Relaxed structures: Ta2Ru

In Ta2Ru, every Ta atom was replaced by V, Nb or Hf. Each began in the structure of Ta2Ru, and the atoms and the lattice relaxed within its symmetry.

Ta2Ru (P4/mmm), relaxed in optB86b-vdW (VASP):
{"group": "P4/mmm", "cell": {"a": 3.197, "c": 9.658}, "sites": [["Ru", "2h", 0.5, 0.5, 0.1582], ["Ta", "1a", 0, 0, 0], ["Ta", "1d", 0.5, 0.5, 0.5], ["Ta", "2g", 0, 0, 0.3291]]}

Ta2Ru (P4/mmm), relaxed in GAM (VASP):
{"group": "P4/mmm", "cell": {"a": 3.203, "c": 9.739}, "sites": [["Ru", "2h", 0.5, 0.5, 0.1585], ["Ta", "1a", 0, 0, 0], ["Ta", "1d", 0.5, 0.5, 0.5], ["Ta", "2g", 0, 0, 0.3278]]}

Ta2Ru (P4/mmm), relaxed in HSE06 (our DFT code):
{"group": "P4/mmm", "cell": {"a": 3.185, "c": 9.696}, "sites": [["Ru", "2h", 0.5, 0.5, 0.1564], ["Ta", "1a", 0, 0, 0], ["Ta", "1d", 0.5, 0.5, 0.5], ["Ta", "2g", 0, 0, 0.3311]]}

Ta2Ru (P4/mmm), relaxed in LDA (SIESTA):
{"group": "P4/mmm", "cell": {"a": 3.159, "c": 9.518}, "sites": [["Ru", "2h", 0.5, 0.5, 0.1591], ["Ta", "1a", 0, 0, 0], ["Ta", "1d", 0.5, 0.5, 0.5], ["Ta", "2g", 0, 0, 0.3293]]}

V2Ru (P4/mmm), relaxed in PBEsol (our DFT code):
{"group": "P4/mmm", "cell": {"a": 2.948, "c": 8.959}, "sites": [["Ru", "2h", 0.5, 0.5, 0.168], ["V", "1a", 0, 0, 0], ["V", "1d", 0.5, 0.5, 0.5], ["V", "2g", 0, 0, 0.3405]]}

V2Ru (P4/mmm), relaxed in optB86b-vdW (VASP):
{"group": "P4/mmm", "cell": {"a": 2.962, "c": 9.004}, "sites": [["Ru", "2h", 0.5, 0.5, 0.1681], ["V", "1a", 0, 0, 0], ["V", "1d", 0.5, 0.5, 0.5], ["V", "2g", 0, 0, 0.3407]]}

V2Ru (P4/mmm), relaxed in GAM (VASP):
{"group": "P4/mmm", "cell": {"a": 2.984, "c": 9.054}, "sites": [["Ru", "2h", 0.5, 0.5, 0.1671], ["V", "1a", 0, 0, 0], ["V", "1d", 0.5, 0.5, 0.5], ["V", "2g", 0, 0, 0.3392]]}

V2Ru (P4/mmm), relaxed in HSE06 (our DFT code):
{"group": "P4/mmm", "cell": {"a": 2.956, "c": 8.933}, "sites": [["Ru", "2h", 0.5, 0.5, 0.1643], ["V", "1a", 0, 0, 0], ["V", "1d", 0.5, 0.5, 0.5], ["V", "2g", 0, 0, 0.3416]]}

V2Ru (P4/mmm), relaxed in LDA (SIESTA):
{"group": "P4/mmm", "cell": {"a": 2.931, "c": 8.919}, "sites": [["Ru", "2h", 0.5, 0.5, 0.1685], ["V", "1a", 0, 0, 0], ["V", "1d", 0.5, 0.5, 0.5], ["V", "2g", 0, 0, 0.3405]]}

Nb2Ru (P4/mmm), relaxed in r2SCAN (our DFT code):
{"group": "P4/mmm", "cell": {"a": 3.207, "c": 9.628}, "sites": [["Nb", "1a", 0, 0, 0], ["Nb", "1d", 0.5, 0.5, 0.5], ["Nb", "2g", 0, 0, 0.3315], ["Ru", "2h", 0.5, 0.5, 0.1589]]}

Nb2Ru (P4/mmm), relaxed in optB86b-vdW (VASP):
{"group": "P4/mmm", "cell": {"a": 3.203, "c": 9.574}, "sites": [["Nb", "1a", 0, 0, 0], ["Nb", "1d", 0.5, 0.5, 0.5], ["Nb", "2g", 0, 0, 0.3313], ["Ru", "2h", 0.5, 0.5, 0.1594]]}

Nb2Ru (P4/mmm), relaxed in GAM (VASP):
{"group": "P4/mmm", "cell": {"a": 3.217, "c": 9.694}, "sites": [["Nb", "1a", 0, 0, 0], ["Nb", "1d", 0.5, 0.5, 0.5], ["Nb", "2g", 0, 0, 0.3301], ["Ru", "2h", 0.5, 0.5, 0.1601]]}

Nb2Ru (P4/mmm), relaxed in HSE06 (our DFT code):
{"group": "P4/mmm", "cell": {"a": 3.191, "c": 9.597}, "sites": [["Nb", "1a", 0, 0, 0], ["Nb", "1d", 0.5, 0.5, 0.5], ["Nb", "2g", 0, 0, 0.3331], ["Ru", "2h", 0.5, 0.5, 0.1578]]}

Nb2Ru (P4/mmm), relaxed in LDA (SIESTA):
{"group": "P4/mmm", "cell": {"a": 3.172, "c": 9.48}, "sites": [["Nb", "1a", 0, 0, 0], ["Nb", "1d", 0.5, 0.5, 0.5], ["Nb", "2g", 0, 0, 0.3306], ["Ru", "2h", 0.5, 0.5, 0.1603]]}

Hf2Ru (P4/mmm), relaxed in optB86b-vdW (VASP):
{"group": "P4/mmm", "cell": {"a": 3.223, "c": 10.575}, "sites": [["Hf", "1a", 0, 0, 0], ["Hf", "1d", 0.5, 0.5, 0.5], ["Hf", "2g", 0, 0, 0.304], ["Ru", "2h", 0.5, 0.5, 0.1518]]}

Hf2Ru (P4/mmm), relaxed in GAM (VASP):
{"group": "P4/mmm", "cell": {"a": 3.258, "c": 10.692}, "sites": [["Hf", "1a", 0, 0, 0], ["Hf", "1d", 0.5, 0.5, 0.5], ["Hf", "2g", 0, 0, 0.3031], ["Ru", "2h", 0.5, 0.5, 0.1511]]}

Hf2Ru (P4/mmm), relaxed in HSE06 (our DFT code):
{"group": "P4/mmm", "cell": {"a": 3.239, "c": 10.692}, "sites": [["Hf", "1a", 0, 0, 0], ["Hf", "1d", 0.5, 0.5, 0.5], ["Hf", "2g", 0, 0, 0.3016], ["Ru", "2h", 0.5, 0.5, 0.1501]]}

Hf2Ru (P4/mmm), relaxed in LDA (SIESTA):
{"group": "P4/mmm", "cell": {"a": 3.182, "c": 10.365}, "sites": [["Hf", "1a", 0, 0, 0], ["Hf", "1d", 0.5, 0.5, 0.5], ["Hf", "2g", 0, 0, 0.3057], ["Ru", "2h", 0.5, 0.5, 0.1531]]}

Hf2Ru (P4/mmm), held on the lattice of Ta2Ru, relaxed in r2SCAN (our DFT code):
{"group": "P4/mmm", "cell": {"a": 3.193, "c": 9.684}, "sites": [["Hf", "1a", 0, 0, 0], ["Hf", "1d", 0.5, 0.5, 0.5], ["Hf", "2g", 0, 0, 0.3119], ["Ru", "2h", 0.5, 0.5, 0.1572]]}

Hf2Ru (P4/mmm), held on the lattice of Ta2Ru, relaxed in PBEsol (our DFT code):
{"group": "P4/mmm", "cell": {"a": 3.179, "c": 9.61}, "sites": [["Hf", "1a", 0, 0, 0], ["Hf", "1d", 0.5, 0.5, 0.5], ["Hf", "2g", 0, 0, 0.3128], ["Ru", "2h", 0.5, 0.5, 0.1576]]}

Hf2Ru (P4/mmm), held on the lattice of Ta2Ru, relaxed in optB86b-vdW (VASP):
{"group": "P4/mmm", "cell": {"a": 3.197, "c": 9.658}, "sites": [["Hf", "1a", 0, 0, 0], ["Hf", "1d", 0.5, 0.5, 0.5], ["Hf", "2g", 0, 0, 0.3124], ["Ru", "2h", 0.5, 0.5, 0.1574]]}

Hf2Ru (P4/mmm), held on the lattice of Ta2Ru, relaxed in GAM (VASP):
{"group": "P4/mmm", "cell": {"a": 3.203, "c": 9.739}, "sites": [["Hf", "1a", 0, 0, 0], ["Hf", "1d", 0.5, 0.5, 0.5], ["Hf", "2g", 0, 0, 0.3114], ["Ru", "2h", 0.5, 0.5, 0.1566]]}

Hf2Ru (P4/mmm), held on the lattice of Ta2Ru, relaxed in HSE06 (our DFT code):
{"group": "P4/mmm", "cell": {"a": 3.185, "c": 9.696}, "sites": [["Hf", "1a", 0, 0, 0], ["Hf", "1d", 0.5, 0.5, 0.5], ["Hf", "2g", 0, 0, 0.3105], ["Ru", "2h", 0.5, 0.5, 0.1564]]}

Hf2Ru (P4/mmm), held on the lattice of Ta2Ru, relaxed in LDA (SIESTA):
{"group": "P4/mmm", "cell": {"a": 3.159, "c": 9.519}, "sites": [["Hf", "1a", 0, 0, 0], ["Hf", "1d", 0.5, 0.5, 0.5], ["Hf", "2g", 0, 0, 0.3138], ["Ru", "2h", 0.5, 0.5, 0.1584]]}
